Computed properties of LaHgPb (P63mc)

This crystal was modelled from EuHgPb (P63mc) by replacing Eu by La.

Our DFT code relaxed the cell in PBEsol, with our DFT code's soft PAW datasets, plane waves to 420 eV, Gaussian smearing of 0.1 eV. A copy was also relaxed with the hybrid HSE06 (our DFT code), r2SCAN (VASP) and the hybrid HISS (our DFT code).

Computing times, on virtual CPUs of a shared Intel Xeon server
Method | k-points | One run
PBEsol (our DFT code) | 9×9×5 | 42 s on 1 CPU
OFR2 (VASP) | 9×9×5 | not given
r2SCAN (VASP) | 9×9×5 | not given
HISS (our DFT code) | 7×7×4 | 93 s on 4 CPUs
HSE06 (our DFT code) | 7×7×4 | 77 s on 4 CPUs
One run is the wall time to compute the 6-atom cell from scratch, at fixed geometry with those k-points, plus any analysis of its bands, orbitals and charges, which differs between methods.

HSE06 tends to make a metal's bands too wide and its moments too large, so a GGA is often nearer to measurement. HISS tends to make a metal's bands too wide and its moments too large, so a GGA is often nearer to measurement. HISS is a doubly range-separated hybrid on PBE, with exact exchange only at middle range. The density of states is a broadened average over interpolated bands, and can be 20% or more from the value at the Fermi level itself.

Property | PBEsol | HSE06 | r2SCAN | HISS
Formation energy (eV/atom) | −0.521 | −0.575 | −0.572 | n/a
Volume per atom (Å³) | 27.88 | 28.97 | 29.19 | 28.91
Bulk modulus (GPa) | 55 | 51 | n/a | n/a
Density of states at E_F (states/eV per atom) | 0.60 | 0.57 | 0.58 | 0.58
Shear modulus (GPa) | 22 | 19 | n/a | n/a
Debye temperature from elasticity (K) | 156 | 147 | n/a | n/a
Highest phonon at Γ (cm⁻¹) | 131 | 129 | n/a | n/a

It has no band gap in PBEsol. It has none in HISS or HSE06 either. The machine-learned potential MACE-MPA-0 has no result, as it relaxes the crystal to another structure.

The crystal is hexagonal (P63mc). Its primitive cell in fractional coordinates:
a, b, c = 5.12, 5.12, 7.368 Å; α, β, γ = 90°, 90°, 120°
La 0 0 0.002
La 0 0 0.502
Hg 0.3333 0.6667 0.2085
Hg 0.6667 0.3333 0.7085
Pb 0.3333 0.6667 0.7668
Pb 0.6667 0.3333 0.2668